Crystal record: Pd5InSb (P4/mmm)

The starting structure is a calculated one from the Open Quantum Materials Database.

r2SCAN: meta-GGA DFT, gave the structure
HSE06: hybrid DFT, relaxed for itself
PBEsol: plane-wave DFT, relaxed for itself

Computing times, on virtual CPUs of a shared AMD EPYC server
Method | k-points | One run
r2SCAN | 10×10×5 | 64 s on 1 CPU
PBEsol | 10×10×5 | 39 s on 1 CPU
r2SCAN+rVV10 | 10×10×5 | 39 s on 1 CPU
HSE06 | 8×8×4 | 42 s on 6 CPUs
One run is the wall time to compute the 7-atom cell from scratch, at fixed geometry with those k-points, plus any analysis of its bands, orbitals and charges, which differs between methods.

The resistivity is only the part that phonons cause in a perfect, ordered crystal, by the Boltzmann equation with harmonic phonons and no thermal expansion. In tests, half of 74 compounds measured 1.1 to 2 times r2SCAN's value, or 1.2 to 2.1 times PBEsol's, in part from their defects. A quarter measured more, carbides often several times as much, and a few about a third less than was computed. The mean over directions is the inverse of the mean conductivity, and is near a polycrystal's value. HSE06 tends to make a metal's bands too wide and its moments too large, so a GGA is often nearer to measurement. The density of states is a broadened average over interpolated bands, and can be 20% or more from the value at the Fermi level itself.

The crystal is tetragonal (P4/mmm). Its primitive cell in extended XYZ format, in Å:
7
Lattice="4.0704 0 0 0 4.0704 0 0 0 7.3036" pbc="T T T"
Pd 0 0 0
Pd 0 2.035 1.964
Pd 0 2.035 5.34
Pd 2.035 0 1.964
Pd 2.035 0 5.34
In 2.035 2.035 0
Sb 0 0 3.652

Formation energy (eV/atom): r2SCAN gives −0.517, HSE06 gives −0.693, PBEsol gives −0.483
Volume per atom (Å³): r2SCAN gives 17.29, HSE06 gives 17.22, PBEsol gives 16.91
Resistivity from phonons at 300 K (mean over directions), in μΩ cm: r2SCAN gives 14.1, PBEsol gives 13.2
Bulk modulus (GPa): PBEsol gives 160
Density of states at E_F (states/eV per atom): r2SCAN gives 0.19, HSE06 gives 0.14, PBEsol gives 0.19
Shear modulus (GPa): PBEsol gives 54

It has no band gap in r2SCAN, and the states at the Fermi level are mainly Pd d and Sb p. It has none in HSE06 either.

At 0 K, r2SCAN finds no imaginary vibration in a supercell of 126 atoms.